Computed properties of HfZrPt2Ga4 (Amm2)

This crystal was modelled from ZrPtGa2 (Cmcm) by replacing 50% of the Zr by Hf in an ordered pattern.

Our DFT code relaxed the cell in r2SCAN, with our DFT code's soft PAW datasets, plane waves to 500 eV, Gaussian smearing of 0.1 eV. A copy was also relaxed with the hybrid HSE06 (our DFT code), PBEsol (our DFT code) and the machine-learned potential MACE-MPA-0.

Computing times, on virtual CPUs of a shared AMD EPYC server
Method | k-points | One run
r2SCAN (our DFT code) | 9×9×6 | 2.2 min on 1 CPU
PBEsol (our DFT code) | 9×9×6 | 85 s on 1 CPU
SCAN (VASP) | 9×9×6 | not given
MS0 (VASP) | 9×9×6 | not given
HSE06 (our DFT code) | 7×7×5 | 78 s on 6 CPUs
HISS (our DFT code) | 7×7×5 | 81 s on 6 CPUs
MACE-MPA-0 | n/a | under 1 s on 1 CPU
One run is the wall time to compute the 8-atom cell from scratch, at fixed geometry with those k-points, plus any analysis of its bands, orbitals and charges, which differs between methods.

HSE06 tends to make a metal's bands too wide and its moments too large, so a GGA is often nearer to measurement. The density of states is a broadened average over interpolated bands, and can be 20% or more from the value at the Fermi level itself.

Orthorhombic, Amm2 (No. 38), with a = 6.413 Å, b = 4.230 Å, c = 9.836 Å
Ga 4c (0.299, 0, 0.376), 4c (0.202, 0, 0.624)
Hf 2b (1/2, 0, 0.079)
Zr 2a (0, 0, 0.921)
Pt 2b (1/2, 0, 0.793), 2a (0, 0, 0.208)

Property | r2SCAN | HSE06 | PBEsol | MACE-MPA-0
Formation energy (eV/atom) | −0.817 | −0.888 | −0.786 | −0.744
Volume per atom (Å³) | 16.67 | 16.71 | 16.41 | 16.95
Bulk modulus (GPa) | n/a | 158 | 160 | 151
Density of states within 0.4 eV of E_F (states/eV per atom) | 0.36 | 0.30 | 0.39 | n/a
Shear modulus (GPa) | n/a | 71 | 63 | 56
Debye temperature from elasticity (K) | n/a | 322 | 303 | 287

It has no band gap in r2SCAN. It has none in HSE06 or HISS either.

At 0 K, r2SCAN finds no imaginary vibration at the zone centre.